Relaxed structures: SnSiGe2

In SnSiGe2, a fraction x of the Ge atoms was replaced by C. Every composition used one cell of 8 atoms with 4 of these sites, and the atoms and the lattice relaxed.

SnSiGeC (Pmm2), relaxed in PBE (VASP):
{"group": "Pmm2", "cell": {"a": 3.214, "b": 4.046, "c": 5.698}, "sites": [["C", "1c", 0.5, 0, 0.7747], ["Ge", "1b", 0, 0.5, 0.1878], ["Si", "1a", 0, 0, 0.9509], ["Sn", "1d", 0.5, 0.5, 0.5866]]}
